Sn2HfTiO6 (I4mm)

Sn2HfTiO6 was modelled from Pb2HfTiO6 (I4mm) by replacing Pb by Sn.

How was it computed?
We optimised the atoms and lattice with plane-wave PBEsol in VASP, keeping the symmetry. We then ran the hybrid HSEsol (VASP) and mBJ (VASP) on the result. For comparison we relaxed it with the machine-learned potential SevenNet-0.

Computing times, on virtual CPUs of a shared server
Method | k-points | One run
PBEsol (VASP) | 6×6×6 | 2.8 min on 1 CPU
mBJ (VASP) | 6×6×6 | 14 min on 1 CPU
HSEsol (VASP) | 4×4×4 | 8.2 min on 12 CPUs
SevenNet-0 | n/a | under 1 s on 1 CPU
One run is the wall time to compute the 10-atom cell from scratch, at fixed geometry with those k-points, plus any analysis of its bands, orbitals and charges, which differs between methods.

A machine-learned potential finds that this structure, once disturbed, distorts and gains at least 17 meV per atom.

Where are the atoms?
{"space_group": "I4mm (No. 107)", "abc_angstrom": [5.58, 5.58, 8.429], "angles": [90, 90, 90], "sites": [["O", "8c", 0.255, 0.255, 0.3152], ["O", "2a", 0, 0, 0.5567], ["O", "2a", 0, 0, 0.0366], ["Ti", "2a", 0, 0, 0.7684], ["Hf", "2a", 0, 0, 0.2625], ["Sn", "4b", 0, 0.5, 0.4794]]}

Hf has 6 O at 1.90 to 2.48 Å; Ti has 6 O at 1.78 to 2.26 Å; Sn has 4 O at 2.41 Å.

What is known of its stability?
At 0 K, PBEsol finds it unstable, with imaginary vibration at the zone centre (down to 80i cm⁻¹).

What does the calculation predict?
Property | Method and value
Band gap (eV) | PBEsol gives 1.43, HSEsol gives 2.28, mBJ gives 2.01
Formation energy (eV/atom) | PBEsol gives −2.483, SevenNet-0 gives −2.431
Volume per atom (Å³) | PBEsol gives 13.12, SevenNet-0 gives 14.10
Harmonic-mean hole mass (m_e) | mBJ gives 0.57
Mean electronic permittivity | PBEsol gives 7.00
Highest TO phonon at Γ (cm⁻¹) | PBEsol gives 817, SevenNet-0 gives 800

In PBEsol the gap is indirect; the valence edge is mainly O p and Sn s.